Relaxed structures: Ag5Al7

The amount of Sn in Ag5Al7 was varied, by putting it in place of one Al atom (next to 7 Ag and 5 Al) in cells of 24 and 12 atoms. In each cell the atoms and the lattice relaxed.

Ag5Al7 (Cmmm), relaxed in PBEsol (our DFT code):
{"group": "Cmmm", "cell": {"a": 5.81, "b": 17.068, "c": 3.923}, "sites": [["Ag", "2a", 0, 0, 0], ["Ag", "4f", 0.25, 0.25, 0.5], ["Ag", "4i", 0, 0.1628, 0], ["Al", "2b", 0, 0.5, 0], ["Al", "4i", 0, 0.3283, 0], ["Al", "8q", 0.2448, 0.4154, 0.5]]}

Ag5Al7 (Cmmm), relaxed in MS1 (VASP):
{"group": "Cmmm", "cell": {"a": 5.784, "b": 17.202, "c": 3.935}, "sites": [["Ag", "2a", 0, 0, 0], ["Ag", "4f", 0.25, 0.25, 0.5], ["Ag", "4i", 0, 0.1614, 0], ["Al", "2b", 0, 0.5, 0], ["Al", "4i", 0, 0.3261, 0], ["Al", "8q", 0.2436, 0.4149, 0.5]]}

Ag5Al7 (Cmmm), relaxed in HSE06 (our DFT code):
{"group": "Cmmm", "cell": {"a": 5.907, "b": 17.252, "c": 3.933}, "sites": [["Ag", "2a", 0, 0, 0], ["Ag", "4f", 0.25, 0.25, 0.5], ["Ag", "4i", 0, 0.1627, 0], ["Al", "2b", 0, 0.5, 0], ["Al", "4i", 0, 0.3303, 0], ["Al", "8q", 0.242, 0.4159, 0.5]]}

Sn substituting for Al (next to 7 Ag and 5 Al) in Ag5Al7 (Cmmm), 7.14% Sn, relaxed in r2SCAN (our DFT code):
24
Lattice="5.7645 -0.0055 3.9756 -5.7645 0.0055 3.9756 2.8903 -8.7961 0" pbc="T T T"
Al -1.469 -1.415 1.931
Al 1.407 -7.31 1.989
Al 4.37 -7.312 2.002
Ag 1.422 -4.464 2.036
Ag 4.352 -4.468 2.037
Al 1.472 -1.417 2.048
Al 0.003 -8.71 3.976
Al 5.775 -8.723 3.976
Ag -2.882 -6.005 3.976
Ag 2.886 -5.996 3.976
Al -0.013 -5.803 3.976
Al 5.784 -5.797 3.976
Sn -2.876 -3.011 3.976
Al 2.889 -3.02 3.976
Ag 0.085 -2.844 3.976
Ag 5.69 -2.845 3.976
Ag -5.715 -0.01 3.976
Ag -0.05 -0.017 3.976
Al 4.37 -7.312 5.95
Ag 1.422 -4.464 5.915
Ag 4.352 -4.468 5.914
Al 1.472 -1.417 5.904
Al 1.407 -7.31 5.962
Al -1.469 -1.415 6.02

Sn substituting for Al (next to 7 Ag and 5 Al) in Ag5Al7 (Cmmm), 7.14% Sn, relaxed in PBEsol (our DFT code):
24
Lattice="5.7611 -0.0048 3.9746 -5.7611 0.0048 3.9746 2.8877 -8.6997 0" pbc="T T T"
Al -1.456 -1.42 1.928
Al 1.415 -7.218 1.99
Al 4.356 -7.22 2.001
Ag 1.421 -4.409 2.029
Ag 4.348 -4.413 2.027
Al 1.46 -1.423 2.051
Al 0.003 -8.615 3.975
Al 5.773 -8.626 3.975
Ag -2.885 -5.938 3.975
Ag 2.887 -5.92 3.975
Al -0.015 -5.695 3.975
Al 5.779 -5.69 3.975
Sn -2.876 -2.996 3.975
Al 2.887 -3.042 3.975
Ag 0.078 -2.818 3.975
Ag 5.69 -2.821 3.975
Ag -5.708 -0.014 3.975
Ag -0.05 -0.016 3.975
Al 4.356 -7.22 5.948
Ag 1.421 -4.409 5.92
Ag 4.348 -4.413 5.922
Al 1.46 -1.423 5.898
Al 1.415 -7.218 5.959
Al -1.456 -1.42 6.021

Sn substituting for Al (next to 7 Ag and 5 Al) in Ag5Al7 (Cmmm), 7.14% Sn, relaxed in MS1 (VASP):
24
Lattice="5.7469 -0.0019 3.9798 -5.7469 0.0019 3.9798 2.8761 -8.7706 0" pbc="T T T"
Al -1.463 -1.435 1.918
Al 1.397 -7.273 1.992
Al 4.344 -7.275 1.997
Ag 1.417 -4.454 2.025
Ag 4.335 -4.455 2.018
Al 1.466 -1.439 2.062
Al -0.001 -8.669 3.98
Al 5.747 -8.669 3.98
Ag -2.885 -6.011 3.98
Ag 2.883 -6 3.98
Al -0.01 -5.705 3.98
Al 5.753 -5.692 3.98
Al 2.881 -3.137 3.98
Sn -2.863 -3.026 3.98
Ag 0.096 -2.818 3.98
Ag 5.667 -2.818 3.98
Ag -5.691 -0.019 3.98
Ag -0.059 -0.021 3.98
Ag 1.417 -4.454 5.935
Ag 4.335 -4.455 5.942
Al 1.466 -1.439 5.898
Al 1.397 -7.273 5.968
Al 4.344 -7.275 5.963
Al -1.463 -1.435 6.041

Sn substituting for Al (next to 7 Ag and 5 Al) in Ag5Al7 (Cmmm), 7.14% Sn, relaxed in HSE06 (our DFT code):
24
Lattice="5.809 -0.0071 3.9932 -5.809 0.0071 3.9932 2.9151 -8.859 0" pbc="T T T"
Al -1.488 -1.426 1.942
Al 1.413 -7.363 1.999
Al 4.411 -7.365 2.008
Ag 1.434 -4.496 2.044
Ag 4.385 -4.5 2.042
Al 1.494 -1.43 2.056
Al 0.007 -8.775 3.993
Al 5.823 -8.774 3.993
Ag -2.906 -6.048 3.993
Ag 2.91 -6.044 3.993
Al -0.011 -5.838 3.993
Al 5.827 -5.824 3.993
Sn -2.897 -3.051 3.993
Al 2.915 -3.053 3.993
Ag 0.084 -2.858 3.993
Ag 5.74 -2.861 3.993
Ag -5.759 -0.007 3.993
Ag -0.048 -0.016 3.993
Ag 1.434 -4.496 5.943
Ag 4.385 -4.5 5.944
Al 1.494 -1.43 5.93
Al 1.413 -7.363 5.988
Al 4.411 -7.365 5.978
Al -1.488 -1.426 6.044

Sn substituting for Al (next to 7 Ag and 5 Al) in Ag5Al7 (Cmmm), 14.3% Sn, relaxed in r2SCAN (our DFT code):
12
Lattice="0 0 -3.9662 -5.8171 0.0024 0 -2.9122 8.9571 0" pbc="T T T"
Al -4.334 1.517 -1.983
Al -1.487 1.515 -1.983
Ag -4.316 4.338 -1.983
Ag -1.501 4.336 -1.983
Al -7.269 7.591 -1.983
Al -4.375 7.591 -1.983
Al -2.911 0.145 0
Ag -5.818 2.803 0
Al -2.91 3.025 0
Sn -5.817 5.881 0
Ag -2.908 6.078 0
Ag -2.914 8.936 0

Sn substituting for Al (next to 7 Ag and 5 Al) in Ag5Al7 (Cmmm), 14.3% Sn, relaxed in PBEsol (our DFT code):
12
Lattice="0 0 -3.9549 -5.819 -0.0003 0 -2.909 8.8547 0" pbc="T T T"
Al -4.342 1.506 -1.977
Al -1.477 1.507 -1.977
Ag -4.317 4.299 -1.977
Ag -1.502 4.299 -1.977
Al -7.275 7.476 -1.977
Al -4.361 7.476 -1.977
Al -2.909 0.138 0
Ag -5.819 2.775 0
Al -2.909 3.035 0
Sn -5.819 5.784 0
Ag -2.91 6 0
Ag -2.909 8.832 0

Sn substituting for Al (next to 7 Ag and 5 Al) in Ag5Al7 (Cmmm), 14.3% Sn, relaxed in HSE06 (our DFT code):
12
Lattice="0 0 -3.969 -5.8599 -0.0011 0 -2.9282 9.0389 0" pbc="T T T"
Al -4.356 1.53 -1.985
Al -1.503 1.53 -1.985
Ag -4.349 4.378 -1.985
Ag -1.511 4.379 -1.985
Al -7.302 7.653 -1.985
Al -4.413 7.652 -1.985
Al -2.929 0.151 0
Ag -5.859 2.82 0
Al -2.929 3.059 0
Sn -5.86 5.91 0
Ag -2.93 6.147 0
Ag -2.928 9.02 0
